Monoclinic NiAu2Sn4 from first principles

The starting structure is a calculated one from the Alexandria database (agm005883972).

Method
Structure relaxed by r2SCAN in the program VASP. Relaxed separately: PBEsol (VASP) and the machine-learned potential MACE-MPA-0.

Computing times, on virtual CPUs of a shared Intel Xeon server
Method | k-points | One run
r2SCAN (VASP) | 9×9×9 | not given
r2SCAN (GPAW) | 9×9×9 | 14 min on 8 CPUs
PBEsol (VASP) | 9×9×9 | not given
MACE-MPA-0 | n/a | under 1 s on 1 CPU
PBEsol+DMFT (w2dynamics) | 8×8×8 | not given
One run is the wall time to compute the 7-atom cell from scratch, at fixed geometry with those k-points, plus any analysis of its bands, orbitals and charges, which differs between methods. DMFT's k-points and times are for primitive cells, which can have fewer atoms, and one run covers its bands and all the iterations of its loop.

The properties listed below are for a state with no moment on Ni. The density of states is a broadened average over interpolated bands, and can be 20% or more from the value at the Fermi level itself.

Properties
Method | Formation energy (eV/atom) | Volume per atom (Å³) | Bulk modulus (GPa) | Density of states at E_F (states/eV per atom)
r2SCAN | −0.154 | 21.86 | n/a | 0.37
PBEsol | −0.237 | 21.39 | n/a | 0.39
MACE-MPA-0 | −0.178 | 22.61 | 68 | n/a

It has no band gap in r2SCAN. Dynamical mean-field theory (PBEsol+DMFT in w2dynamics; U = 8.5 eV and J = 0.93 eV on Ni d) describes the paramagnet at 600 K. Such results depend on U and J. The paramagnet is a Fermi liquid. It has a mass enhancement of 1.1 and no large unscreened d moment.

Stability
At 0 K, MACE-MPA-0 finds no imaginary vibration in a supercell of 56 atoms.

Structure
The crystal is monoclinic, C2/m (No. 12), with a = 12.762 Å, b = 4.125 Å, c = 6.836 Å, β = 121.8°. Its sites are Ni 2a (0, 0, 0); Sn 4i (0.1029, 0, 0.447), 4i (0.3897, 0, 0.050); Au 4i (0.2549, 0, 0.262).